Relaxed structures: LaPdHg

In LaPdHg, one Pd atom in 9 (next to 6 Hg and 3 La) was replaced by Co or Zn. All runs used one cell of 27 atoms, in which the atoms and the lattice relaxed.

LaPdHg (P31m), relaxed in r2SCAN+rVV10:
{"group": "P31m", "cell": {"a": 7.777, "c": 4.012}, "sites": [["Hg", "3c", 0, 0.7415, 0.5001], ["La", "3c", 0, 0.4009, 0.9999], ["Pd", "1a", 0, 0, 0.0001], ["Pd", "2b", "1/3", "2/3", 0.4999]]}

LaPdHg (P31m), relaxed in HSE06:
{"group": "P31m", "cell": {"a": 7.84, "c": 4.041}, "sites": [["Hg", "3c", 0, 0.7417, 0.5], ["La", "3c", 0, 0.4009, 0.9999], ["Pd", "1a", 0, 0, 0], ["Pd", "2b", "1/3", "2/3", 0.5001]]}

LaPdHg (P31m), relaxed in HSEsol:
{"group": "P31m", "cell": {"a": 7.741, "c": 3.995}, "sites": [["Hg", "3c", 0, 0.7425, 0.5], ["La", "3c", 0, 0.4012, 0.9999], ["Pd", "1a", 0, 0, 0.9999], ["Pd", "2b", "1/3", "2/3", 0.5002]]}

Co substituting for Pd (next to 6 Hg and 3 La) in LaPdHg (P31m), 1 in 9, spin-polarized, relaxed in r2SCAN:
{"group": "R3m", "cell": {"a": 13.529, "c": 12.102}, "sites": [["Co", "3a", 0, 0, 0.3433], ["Hg", "9b", 0.1681, 0.0841, 0.1739], ["Hg", "9b", 0.1704, 0.0852, 0.8326], ["Hg", "9b", 0.171, 0.0855, 0.4944], ["La", "9b", 0.0627, 0.5314, 0.999], ["La", "9b", 0.0648, 0.5324, 0.3322], ["La", "9b", 0.0667, 0.5334, 0.6666], ["Pd", "3a", 0, 0, 0.0017], ["Pd", "3a", 0, 0, 0.6639], ["Pd", "18c", 0.0003, 0.3345, 0.4991]]}

Co substituting for Pd (next to 6 Hg and 3 La) in LaPdHg (P31m), 1 in 9, spin-polarized, relaxed in PBEsol:
{"group": "R3m", "cell": {"a": 13.287, "c": 12.011}, "sites": [["Co", "3a", 0, 0, 0.3342], ["Hg", "9b", 0.1668, 0.0834, 0.1742], ["Hg", "9b", 0.1677, 0.0838, 0.4931], ["Hg", "9b", 0.1707, 0.0853, 0.8325], ["La", "9b", 0.0647, 0.5323, 0.3329], ["La", "9b", 0.0666, 0.5333, 0.6674], ["La", "9b", 0.0668, 0.5334, 0.9998], ["Pd", "3a", 0, 0, 0.0017], ["Pd", "3a", 0, 0, 0.6642], ["Pd", "18c", 0.0011, 0.3337, 0.8334]]}

Co substituting for Pd (next to 6 Hg and 3 La) in LaPdHg (P31m), 1 in 9, spin-polarized, relaxed in r2SCAN+rVV10:
{"group": "R3m", "cell": {"a": 13.443, "c": 12.03}, "sites": [["Co", "3a", 0, 0, 0.3432], ["Hg", "9b", 0.1678, 0.0839, 0.1741], ["Hg", "9b", 0.1701, 0.085, 0.8324], ["Hg", "9b", 0.1709, 0.0855, 0.4944], ["La", "9b", 0.0627, 0.5314, 0.9991], ["La", "9b", 0.0646, 0.5323, 0.3322], ["La", "9b", 0.0668, 0.5334, 0.6667], ["Pd", "3a", 0, 0, 0.0018], ["Pd", "3a", 0, 0, 0.6635], ["Pd", "18c", 0.0003, 0.3346, 0.4992]]}

Co substituting for Pd (next to 6 Hg and 3 La) in LaPdHg (P31m), 1 in 9, spin-polarized, relaxed in HSE06:
{"group": "R3m", "cell": {"a": 13.584, "c": 12.103}, "sites": [["Co", "3a", 0, 0, 0.344], ["Hg", "9b", 0.1687, 0.0843, 0.8321], ["Hg", "9b", 0.1697, 0.0849, 0.1731], ["Hg", "9b", 0.173, 0.0865, 0.4953], ["La", "9b", 0.0608, 0.5304, 0.9996], ["La", "9b", 0.0648, 0.5324, 0.3316], ["La", "9b", 0.0672, 0.5336, 0.6667], ["Pd", "3a", 0, 0, 0.003], ["Pd", "3a", 0, 0, 0.6617], ["Pd", "18c", 0.0006, 0.3323, 0.8326]]}

Co substituting for Pd (next to 6 Hg and 3 La) in LaPdHg (P31m), 1 in 9, spin-polarized, relaxed in HSEsol:
{"group": "R3m", "cell": {"a": 13.402, "c": 11.976}, "sites": [["Co", "3a", 0, 0, 0.3437], ["Hg", "9b", 0.1682, 0.0841, 0.8322], ["Hg", "9b", 0.1689, 0.0844, 0.1734], ["Hg", "9b", 0.1721, 0.0861, 0.4951], ["La", "9b", 0.0609, 0.5304, 0.9995], ["La", "9b", 0.0644, 0.5322, 0.3318], ["La", "9b", 0.067, 0.5335, 0.6668], ["Pd", "3a", 0, 0, 0.003], ["Pd", "3a", 0, 0, 0.6619], ["Pd", "18c", 0.0007, 0.3324, 0.8326]]}

Zn substituting for Pd (next to 6 Hg and 3 La) in LaPdHg (P31m), 1 in 9, relaxed in r2SCAN:
{"group": "R3m", "cell": {"a": 13.589, "c": 12.058}, "sites": [["Hg", "9b", 0.1692, 0.0846, 0.835], ["Hg", "9b", 0.1706, 0.0853, 0.494], ["Hg", "9b", 0.1754, 0.0877, 0.171], ["La", "9b", 0.0581, 0.529, 0.9993], ["La", "9b", 0.0664, 0.5332, 0.3324], ["La", "9b", 0.0678, 0.5339, 0.6684], ["Pd", "3a", 0, 0, 0.0061], ["Pd", "3a", 0, 0, 0.6642], ["Pd", "18c", 0.0014, 0.3339, 0.5], ["Zn", "3a", 0, 0, 0.3292]]}

Zn substituting for Pd (next to 6 Hg and 3 La) in LaPdHg (P31m), 1 in 9, relaxed in PBEsol:
{"group": "R3m", "cell": {"a": 13.407, "c": 11.927}, "sites": [["Hg", "9b", 0.169, 0.0845, 0.8351], ["Hg", "9b", 0.1702, 0.0851, 0.4938], ["Hg", "9b", 0.1752, 0.0876, 0.1711], ["La", "9b", 0.0577, 0.5289, 0.9992], ["La", "9b", 0.0663, 0.5331, 0.3325], ["La", "9b", 0.0677, 0.5339, 0.6684], ["Pd", "3a", 0, 0, 0.0062], ["Pd", "3a", 0, 0, 0.6642], ["Pd", "18c", 0.0014, 0.3338, 0.5], ["Zn", "3a", 0, 0, 0.3289]]}

Zn substituting for Pd (next to 6 Hg and 3 La) in LaPdHg (P31m), 1 in 9, relaxed in r2SCAN+rVV10:
{"group": "R3m", "cell": {"a": 13.507, "c": 11.982}, "sites": [["Hg", "9b", 0.1691, 0.0845, 0.835], ["Hg", "9b", 0.1702, 0.0851, 0.4937], ["Hg", "9b", 0.1751, 0.0875, 0.1713], ["La", "9b", 0.0579, 0.529, 0.9992], ["La", "9b", 0.0663, 0.5331, 0.3325], ["La", "9b", 0.0678, 0.5339, 0.6684], ["Pd", "3a", 0, 0, 0.0061], ["Pd", "3a", 0, 0, 0.6642], ["Pd", "18c", 0.0013, 0.3339, 0.5], ["Zn", "3a", 0, 0, 0.3291]]}

Zn substituting for Pd (next to 6 Hg and 3 La) in LaPdHg (P31m), 1 in 9, relaxed in HSE06:
{"group": "R3m", "cell": {"a": 13.621, "c": 12.074}, "sites": [["Hg", "9b", 0.1684, 0.0842, 0.8352], ["Hg", "9b", 0.1705, 0.0852, 0.4939], ["Hg", "9b", 0.1759, 0.088, 0.1709], ["La", "9b", 0.057, 0.5285, 0.9992], ["La", "9b", 0.0665, 0.5332, 0.3322], ["La", "9b", 0.0678, 0.5339, 0.6686], ["Pd", "3a", 0, 0, 0.007], ["Pd", "3a", 0, 0, 0.664], ["Pd", "18c", 0.0018, 0.3341, 0.5], ["Zn", "3a", 0, 0, 0.3286]]}

Zn substituting for Pd (next to 6 Hg and 3 La) in LaPdHg (P31m), 1 in 9, relaxed in HSEsol:
{"group": "R3m", "cell": {"a": 13.443, "c": 11.942}, "sites": [["Hg", "9b", 0.1678, 0.0839, 0.8354], ["Hg", "9b", 0.1696, 0.0848, 0.4934], ["Hg", "9b", 0.1754, 0.0877, 0.1713], ["La", "9b", 0.0567, 0.5283, 0.999], ["La", "9b", 0.0662, 0.5331, 0.3323], ["La", "9b", 0.0676, 0.5338, 0.6687], ["Pd", "3a", 0, 0, 0.0072], ["Pd", "3a", 0, 0, 0.664], ["Pd", "18c", 0.0018, 0.334, 0.5], ["Zn", "3a", 0, 0, 0.3282]]}
